Relaxed structures: MoSi2

Films of MoSi2 with (11-20) faces were cut to different thicknesses. Each has the bulk's composition, and bare surfaces. The in-plane lattice was held at the bulk's, and all atoms relaxed.

The (11-20) surface of MoSi2 (P6222), 3.8 Å film, relaxed in r2SCAN:
15
Lattice="6.5759 0 0 0 7.9403 0 0 0 15.3213" pbc="T T F"
Si 3.302 0.662 6.474
Si 3.332 3.369 6.53
Si 5.436 4.571 6.53
Si 5.465 7.279 6.474
Mo 5.449 2.002 6.661
Mo 3.319 5.938 6.661
Mo 1.096 0 7.661
Si 1.096 2.457 7.661
Si 1.096 5.483 7.661
Mo 3.319 2.002 8.66
Mo 5.449 5.938 8.66
Si 5.465 0.662 8.847
Si 5.436 3.369 8.791
Si 3.332 4.571 8.791
Si 3.302 7.279 8.847

The (11-20) surface of MoSi2 (P6222), 3.8 Å film, relaxed in PBEsol:
15
Lattice="6.5659 0 0 0 7.9235 0 0 0 15.3213" pbc="T T F"
Si 3.289 0.658 6.472
Si 3.32 3.368 6.527
Si 5.434 4.555 6.527
Si 5.465 7.266 6.472
Mo 5.434 1.991 6.67
Mo 3.32 5.932 6.67
Mo 1.094 0 7.661
Si 1.094 2.475 7.661
Si 1.094 5.449 7.661
Mo 3.32 1.991 8.652
Mo 5.434 5.932 8.652
Si 5.465 0.658 8.849
Si 5.434 3.368 8.795
Si 3.32 4.555 8.795
Si 3.289 7.266 8.849

The (11-20) surface of MoSi2 (P6222), 3.8 Å film, relaxed in r2SCAN+D3(BJ):
15
Lattice="6.5475 0 0 0 7.8977 0 0 0 15.3213" pbc="T T F"
Si 3.285 0.663 6.47
Si 3.313 3.349 6.529
Si 5.417 4.549 6.529
Si 5.445 7.235 6.47
Mo 5.43 1.989 6.659
Mo 3.3 5.909 6.659
Mo 1.091 0 7.661
Si 1.091 2.459 7.661
Si 1.091 5.439 7.661
Mo 3.3 1.989 8.663
Mo 5.43 5.909 8.663
Si 5.417 3.349 8.792
Si 3.313 4.549 8.792
Si 5.445 0.663 8.851
Si 3.285 7.235 8.851

The (11-20) surface of MoSi2 (P6222), 6.1 Å film, relaxed in r2SCAN:
24
Lattice="6.5759 0 0 0 7.9403 0 0 0 17.6085" pbc="T T F"
Si 3.286 0.619 6.539
Si 3.298 3.379 6.529
Si 5.47 4.562 6.529
Si 5.482 7.321 6.539
Mo 5.397 1.99 6.652
Mo 3.371 5.95 6.652
Si 1.104 2.599 7.584
Si 1.088 5.341 7.584
Mo 1.096 0 7.765
Si 5.466 0.671 8.845
Mo 3.273 1.985 8.804
Si 5.466 3.299 8.763
Si 3.302 4.641 8.763
Mo 5.495 5.955 8.804
Si 3.302 7.269 8.845
Mo 1.096 3.97 9.843
Si 1.104 1.371 10.025
Si 1.088 6.569 10.025
Mo 5.397 1.98 10.957
Mo 3.371 5.96 10.957
Si 3.298 0.591 11.08
Si 3.286 3.351 11.07
Si 5.482 4.59 11.07
Si 5.47 7.349 11.08

The (11-20) surface of MoSi2 (P6222), 6.1 Å film, relaxed in PBEsol:
24
Lattice="6.5659 0 0 0 7.9235 0 0 0 17.6085" pbc="T T F"
Si 3.27 0.621 6.535
Si 3.288 3.374 6.526
Si 5.467 4.549 6.526
Si 5.484 7.303 6.535
Mo 5.383 1.979 6.661
Mo 3.372 5.944 6.661
Si 1.103 2.592 7.573
Si 1.086 5.331 7.573
Mo 1.094 0 7.766
Si 5.459 0.665 8.845
Mo 3.266 1.981 8.804
Si 5.459 3.296 8.764
Si 3.296 4.627 8.764
Mo 5.489 5.943 8.804
Si 3.296 7.258 8.845
Mo 1.094 3.962 9.842
Si 1.103 1.37 10.036
Si 1.086 6.554 10.036
Mo 5.383 1.983 10.948
Mo 3.372 5.941 10.948
Si 3.288 0.587 11.082
Si 3.27 3.341 11.074
Si 5.484 4.583 11.074
Si 5.467 7.336 11.082

The (11-20) surface of MoSi2 (P6222), 6.1 Å film, relaxed in r2SCAN+D3(BJ):
24
Lattice="6.5475 0 0 0 7.8977 0 0 0 17.6085" pbc="T T F"
Si 3.269 0.622 6.536
Si 3.28 3.358 6.528
Si 5.45 4.539 6.528
Si 5.461 7.275 6.536
Mo 5.38 1.979 6.649
Mo 3.35 5.919 6.649
Si 1.102 2.589 7.584
Si 1.08 5.308 7.584
Mo 1.091 0 7.76
Si 5.443 0.666 8.846
Mo 3.26 1.974 8.804
Si 5.443 3.283 8.762
Si 3.287 4.615 8.762
Mo 5.47 5.923 8.804
Si 3.287 7.231 8.846
Mo 1.091 3.949 9.848
Si 1.102 1.359 10.024
Si 1.08 6.538 10.024
Mo 5.38 1.97 10.96
Mo 3.35 5.927 10.96
Si 3.28 0.59 11.08
Si 3.269 3.327 11.073
Si 5.461 4.571 11.073
Si 5.45 7.307 11.08

The (11-20) surface of MoSi2 (P6222), 8.4 Å film, relaxed in r2SCAN:
33
Lattice="6.5759 0 0 0 7.9403 0 0 0 19.8957" pbc="T T F"
Si 3.294 0.644 6.519
Si 3.301 3.371 6.531
Si 5.467 4.569 6.531
Si 5.473 7.296 6.519
Mo 5.411 1.989 6.656
Mo 3.357 5.951 6.656
Si 1.142 2.584 7.522
Si 1.05 5.356 7.522
Mo 1.096 0 7.664
Si 5.475 0.663 8.82
Mo 3.284 1.989 8.832
Si 5.49 3.316 8.761
Si 3.278 4.624 8.761
Mo 5.484 5.952 8.832
Si 3.293 7.277 8.82
Si 1.096 1.281 9.948
Mo 1.096 3.97 9.948
Si 1.096 6.659 9.948
Si 3.293 0.663 11.076
Mo 5.484 1.989 11.064
Si 3.278 3.316 11.135
Si 5.49 4.624 11.135
Mo 3.284 5.952 11.064
Si 5.475 7.277 11.076
Mo 1.096 0 12.232
Si 1.05 2.584 12.374
Si 1.142 5.356 12.374
Mo 3.357 1.989 13.24
Mo 5.411 5.951 13.24
Si 5.473 0.644 13.377
Si 5.467 3.371 13.364
Si 3.301 4.569 13.364
Si 3.294 7.296 13.377

The (11-20) surface of MoSi2 (P6222), 8.4 Å film, relaxed in PBEsol:
33
Lattice="6.5659 0 0 0 7.9235 0 0 0 19.8957" pbc="T T F"
Si 3.282 0.645 6.518
Si 3.294 3.368 6.533
Si 5.461 4.556 6.533
Si 5.472 7.279 6.518
Mo 5.401 1.977 6.666
Mo 3.354 5.947 6.666
Si 1.137 2.583 7.516
Si 1.052 5.341 7.516
Mo 1.094 0 7.667
Si 5.468 0.66 8.823
Mo 3.277 1.986 8.834
Si 5.483 3.309 8.766
Si 3.271 4.615 8.766
Mo 5.478 5.937 8.834
Si 3.286 7.264 8.823
Si 1.094 1.285 9.948
Mo 1.094 3.962 9.948
Si 1.094 6.638 9.948
Si 3.286 0.66 11.073
Mo 5.478 1.986 11.062
Si 3.271 3.309 11.129
Si 5.483 4.615 11.129
Mo 3.277 5.937 11.062
Si 5.468 7.264 11.073
Mo 1.094 0 12.229
Si 1.052 2.583 12.38
Si 1.137 5.341 12.38
Mo 3.354 1.977 13.229
Mo 5.401 5.947 13.229
Si 5.472 0.645 13.378
Si 5.461 3.368 13.363
Si 3.294 4.556 13.363
Si 3.282 7.279 13.378

The (11-20) surface of MoSi2 (P6222), 8.4 Å film, relaxed in r2SCAN+D3(BJ):
33
Lattice="6.5475 0 0 0 7.8977 0 0 0 19.8957" pbc="T T F"
Si 3.276 0.646 6.522
Si 3.283 3.352 6.534
Si 5.447 4.546 6.534
Si 5.454 7.251 6.522
Mo 5.394 1.976 6.658
Mo 3.336 5.922 6.658
Si 1.137 2.577 7.53
Si 1.045 5.321 7.53
Mo 1.091 0 7.668
Si 5.452 0.659 8.823
Mo 3.269 1.979 8.835
Si 5.466 3.298 8.763
Si 3.264 4.6 8.763
Mo 5.461 5.919 8.835
Si 3.278 7.239 8.823
Si 1.091 1.275 9.948
Mo 1.091 3.949 9.948
Si 1.091 6.622 9.948
Si 3.278 0.659 11.073
Mo 5.461 1.979 11.06
Si 3.264 3.298 11.133
Si 5.466 4.6 11.133
Mo 3.269 5.919 11.06
Si 5.452 7.239 11.073
Mo 1.091 0 12.227
Si 1.045 2.577 12.366
Si 1.137 5.321 12.366
Mo 3.336 1.976 13.238
Mo 5.394 5.922 13.238
Si 5.454 0.646 13.374
Si 5.447 3.352 13.361
Si 3.283 4.546 13.361
Si 3.276 7.251 13.374
